Relaxed structures: CuCNS

A uniaxial stress strained CuCNS along [11-20]. Positive strain is tensile. The atoms and the rest of the lattice relaxed, so that the only stress is the imposed one.

CuCNS (R3m), relaxed in optPBE-vdW (VASP):
{"group": "R3m", "cell": {"a": 3.848, "c": 16.581}, "sites": [["C", "3a", 0, 0, 0.8128], ["Cu", "3a", 0, 0, 0.9989], ["N", "3a", 0, 0, 0.8838], ["S", "3a", 0, 0, 0.7122]]}

CuCNS (R3m), relaxed in r2SCAN+D4 (our DFT code):
{"group": "R3m", "cell": {"a": 3.759, "c": 16.36}, "sites": [["C", "3a", 0, 0, 0.187], ["Cu", "3a", 0, 0, 0.0011], ["N", "3a", 0, 0, 0.1158], ["S", "3a", 0, 0, 0.2884]]}

CuCNS (R3m), relaxed in BLYP (SIESTA):
{"group": "R3m", "cell": {"a": 3.934, "c": 16.716}, "sites": [["C", "3a", 0, 0, 0.1871], ["Cu", "3a", 0, 0, 0.001], ["N", "3a", 0, 0, 0.1153], ["S", "3a", 0, 0, 0.289]]}

CuCNS (R3m), -1% uniaxial strain along [11-20], relaxed in r2SCAN (our DFT code):
{"group": "Cm", "cell": {"a": 6.596, "b": 3.751, "c": 5.882, "beta": 111.77}, "sites": [["C", "2a", 0.1869, 0, 0.561], ["Cu", "2a", 0.0019, 0, 0.0031], ["N", "2a", 0.1166, 0, 0.3478], ["S", "2a", 0.287, 0, 0.8651]]}

CuCNS (R3m), -1% uniaxial strain along [11-20], relaxed in PBEsol (our DFT code):
{"group": "Cm", "cell": {"a": 6.543, "b": 3.72, "c": 5.849, "beta": 111.69}, "sites": [["C", "2a", 0.1869, 0, 0.5611], ["Cu", "2a", 0.0017, 0, 0.0027], ["N", "2a", 0.1158, 0, 0.3456], ["S", "2a", 0.2878, 0, 0.8675]]}

CuCNS (R3m), -1% uniaxial strain along [11-20], relaxed in optPBE-vdW (VASP):
{"group": "Cm", "cell": {"a": 6.7, "b": 3.81, "c": 5.958, "beta": 111.82}, "sites": [["C", "2a", 0.187, 0, 0.5613], ["Cu", "2a", 0.0021, 0, 0.0037], ["N", "2a", 0.1169, 0, 0.3488], ["S", "2a", 0.2863, 0, 0.8631]]}

CuCNS (R3m), -1% uniaxial strain along [11-20], relaxed in BLYP (SIESTA):
{"group": "Cm", "cell": {"a": 6.85, "b": 3.895, "c": 6.016, "beta": 112.06}, "sites": [["C", "2a", 0.1871, 0, 0.5612], ["Cu", "2a", 0.0016, 0, 0.0033], ["N", "2a", 0.116, 0, 0.3459], ["S", "2a", 0.2876, 0, 0.8665]]}

CuCNS (R3m), +1% uniaxial strain along [11-20], relaxed in r2SCAN (our DFT code):
{"group": "Cm", "cell": {"a": 6.527, "b": 3.826, "c": 5.881, "beta": 111.96}, "sites": [["C", "2a", 0.3128, 0.5, 0.4388], ["Cu", "2a", 0.0001, 0, 0.9978], ["N", "2a", 0.3846, 0.5, 0.6523], ["S", "2a", 0.2101, 0.5, 0.1342]]}

CuCNS (R3m), +1% uniaxial strain along [11-20], relaxed in PBEsol (our DFT code):
{"group": "Cm", "cell": {"a": 6.474, "b": 3.795, "c": 5.848, "beta": 111.88}, "sites": [["C", "2a", 0.3128, 0.5, 0.4386], ["Cu", "2a", 0.0002, 0, 0.9982], ["N", "2a", 0.3854, 0.5, 0.6545], ["S", "2a", 0.2093, 0.5, 0.1318]]}

CuCNS (R3m), +1% uniaxial strain along [11-20], relaxed in optPBE-vdW (VASP):
{"group": "Cm", "cell": {"a": 6.629, "b": 3.887, "c": 5.957, "beta": 112.02}, "sites": [["C", "2a", 0.1873, 0, 0.5616], ["Cu", "2a", 0.0001, 0, 0.0028], ["N", "2a", 0.1157, 0, 0.3487], ["S", "2a", 0.2893, 0, 0.8638]]}

CuCNS (R3m), +1% uniaxial strain along [11-20], relaxed in BLYP (SIESTA):
{"group": "Cm", "cell": {"a": 6.78, "b": 3.974, "c": 6.019, "beta": 112.32}, "sites": [["C", "2a", 0.3129, 0.5, 0.4386], ["Cu", "2a", 0.4996, 0.5, 0.9975], ["N", "2a", 0.3855, 0.5, 0.6543], ["S", "2a", 0.2097, 0.5, 0.1328]]}

CuCNS (R3m), +2% uniaxial strain along [11-20], relaxed in r2SCAN (our DFT code):
{"group": "Cm", "cell": {"a": 6.493, "b": 3.864, "c": 5.881, "beta": 112.07}, "sites": [["C", "2a", 0.3128, 0.5, 0.4387], ["Cu", "2a", 0.001, 0, 0.9983], ["N", "2a", 0.3852, 0.5, 0.6524], ["S", "2a", 0.2087, 0.5, 0.1338]]}

CuCNS (R3m), +2% uniaxial strain along [11-20], relaxed in PBEsol (our DFT code):
{"group": "Cm", "cell": {"a": 6.44, "b": 3.833, "c": 5.848, "beta": 112.0}, "sites": [["C", "2a", 0.3127, 0.5, 0.4385], ["Cu", "2a", 0.001, 0, 0.9986], ["N", "2a", 0.386, 0.5, 0.6546], ["S", "2a", 0.2079, 0.5, 0.1314]]}

CuCNS (R3m), +2% uniaxial strain along [11-20], relaxed in optPBE-vdW (VASP):
{"group": "Cm", "cell": {"a": 6.594, "b": 3.925, "c": 5.958, "beta": 112.15}, "sites": [["C", "2a", 0.3127, 0.5, 0.4383], ["Cu", "2a", 0.0007, 0, 0.9976], ["N", "2a", 0.385, 0.5, 0.6514], ["S", "2a", 0.2093, 0.5, 0.1358]]}

CuCNS (R3m), +2% uniaxial strain along [11-20], relaxed in r2SCAN+D4 (our DFT code):
{"group": "Cm", "cell": {"a": 6.439, "b": 3.834, "c": 5.869, "beta": 111.91}, "sites": [["C", "2a", 0.3128, 0.5, 0.4388], ["Cu", "2a", 0.0009, 0, 0.9977], ["N", "2a", 0.3854, 0.5, 0.6526], ["S", "2a", 0.2086, 0.5, 0.134]]}

CuCNS (R3m), +2% uniaxial strain along [11-20], relaxed in BLYP (SIESTA):
{"group": "Cm", "cell": {"a": 6.746, "b": 4.013, "c": 6.021, "beta": 112.48}, "sites": [["C", "2a", 0.313, 0.5, 0.4385], ["Cu", "2a", 0.0001, 0, 0.9979], ["N", "2a", 0.3863, 0.5, 0.6543], ["S", "2a", 0.2083, 0.5, 0.1324]]}

CuCNS (R3m), +2% uniaxial strain along [11-20], other dimensions held, relaxed in r2SCAN (our DFT code):
{"group": "Cm", "cell": {"a": 6.562, "b": 3.864, "c": 5.881, "beta": 111.84}, "sites": [["C", "2a", 0.1874, 0, 0.5613], ["Cu", "2a", 0.4994, 0.5, 0.0018], ["N", "2a", 0.1148, 0, 0.3479], ["S", "2a", 0.2908, 0, 0.866]]}

CuCNS (R3m), +2% uniaxial strain along [11-20], other dimensions held, relaxed in PBEsol (our DFT code):
{"group": "Cm", "cell": {"a": 6.508, "b": 3.833, "c": 5.848, "beta": 111.77}, "sites": [["C", "2a", 0.1874, 0, 0.5614], ["Cu", "2a", 0.4993, 0.5, 0.0014], ["N", "2a", 0.114, 0, 0.3456], ["S", "2a", 0.2915, 0, 0.8684]]}

CuCNS (R3m), +2% uniaxial strain along [11-20], other dimensions held, relaxed in optPBE-vdW (VASP):
{"group": "Cm", "cell": {"a": 6.665, "b": 3.925, "c": 5.956, "beta": 111.9}, "sites": [["C", "2a", 0.1875, 0, 0.5616], ["Cu", "2a", 0.4995, 0.5, 0.0024], ["N", "2a", 0.1151, 0, 0.3489], ["S", "2a", 0.2901, 0, 0.864]]}

CuCNS (R3m), +2% uniaxial strain along [11-20], other dimensions held, relaxed in BLYP (SIESTA):
{"group": "Cm", "cell": {"a": 6.815, "b": 4.013, "c": 6.017, "beta": 112.18}, "sites": [["C", "2a", 0.1873, 0, 0.5615], ["Cu", "2a", 0, 0, 0.0023], ["N", "2a", 0.1138, 0, 0.3458], ["S", "2a", 0.2912, 0, 0.8673]]}
